Relaxed structures: Pd2Au3In2

Films of Pd2Au3In2 were cut with (001) or (100) faces. Each has the bulk's composition, and bare surfaces. Indices refer to the conventional cell of the ordered crystal (C2/m). The in-plane lattice was held at the bulk's, and all atoms relaxed.

Pd2Au3In2 (C2/m), relaxed in r2SCAN (VASP):
{"group": "C2/m", "cell": {"a": 8.873, "b": 4.16, "c": 6.803, "beta": 100.05}, "sites": [["Au", "2a", 0, 0, 0], ["Au", "4i", 0.1385, 0, 0.4227], ["In", "4i", 0.0843, 0.5, 0.7386], ["Pd", "4i", 0.2119, 0.5, 0.1477]]}

The (001) surface of Pd2Au3In2 (C2/m), 13.2 Å film, relaxed in r2SCAN (VASP):
14
Lattice="4.1605 0 0 -2.0802 4.4358 0 0 0 25.206" pbc="T T F"
Au 0 1.928 6.663
In 2.08 0.202 7.303
Pd 2.08 3.014 8.203
Au 0 1.208 9.354
Pd 0 3.953 10.163
In 2.08 2.302 10.98
Au 0 0.49 12.15
Au 0 3.161 13.056
In 2.08 1.349 14.226
Pd 2.08 4.133 15.043
Au 0 2.443 15.852
Pd 2.08 0.637 17.003
In 2.08 3.449 17.903
Au 0 1.723 18.543

The (001) surface of Pd2Au3In2 (C2/m), 13.2 Å film, relaxed in PBEsol (GPAW):
14
Lattice="4.1339 0 0 -2.067 4.4003 0 0 0 25.206" pbc="T T F"
Au 0 1.909 6.686
In 2.067 0.193 7.359
Pd 2.067 2.972 8.238
Au 0 1.185 9.365
Pd 0 3.903 10.186
In 2.067 2.267 10.996
Au 0 0.48 12.142
Au 0 3.142 13.064
In 2.067 1.355 14.21
Pd 2.067 4.12 15.02
Au 0 2.436 15.841
Pd 2.067 0.65 16.968
In 2.067 3.428 17.847
Au 0 1.713 18.52

The (100) surface of Pd2Au3In2 (C2/m), 8.6 Å film, relaxed in r2SCAN (VASP):
14
Lattice="4.1605 0 0 0 6.804 0 0 0 21.004" pbc="T T F"
Pd 0 5.165 6.733
Au 2.08 3.293 7.116
In 0 1.161 7.249
Au 2.08 6.173 8.205
In 0 4.092 9.119
Au 2.08 1.873 9.549
Pd 0 6.664 10.133
Pd 2.08 4.556 10.871
Au 0 2.543 11.455
In 2.08 0.323 11.885
Au 0 5.047 12.799
In 2.08 3.255 13.755
Au 0 1.123 13.888
Pd 2.08 6.055 14.271

The (100) surface of Pd2Au3In2 (C2/m), 8.6 Å film, relaxed in PBEsol (GPAW):
14
Lattice="4.1339 0 0 0 6.7496 0 0 0 21.004" pbc="T T F"
Pd 0 5.139 6.746
Au 2.067 3.285 7.138
In 0 1.152 7.346
Au 2.067 6.094 8.248
In 0 4.053 9.116
Au 2.067 1.849 9.555
Pd 0 6.605 10.157
Pd 2.067 4.526 10.847
Au 0 2.531 11.449
In 2.067 0.328 11.888
Au 0 5.037 12.756
In 2.067 3.228 13.658
Au 0 1.096 13.866
Pd 2.067 5.991 14.258
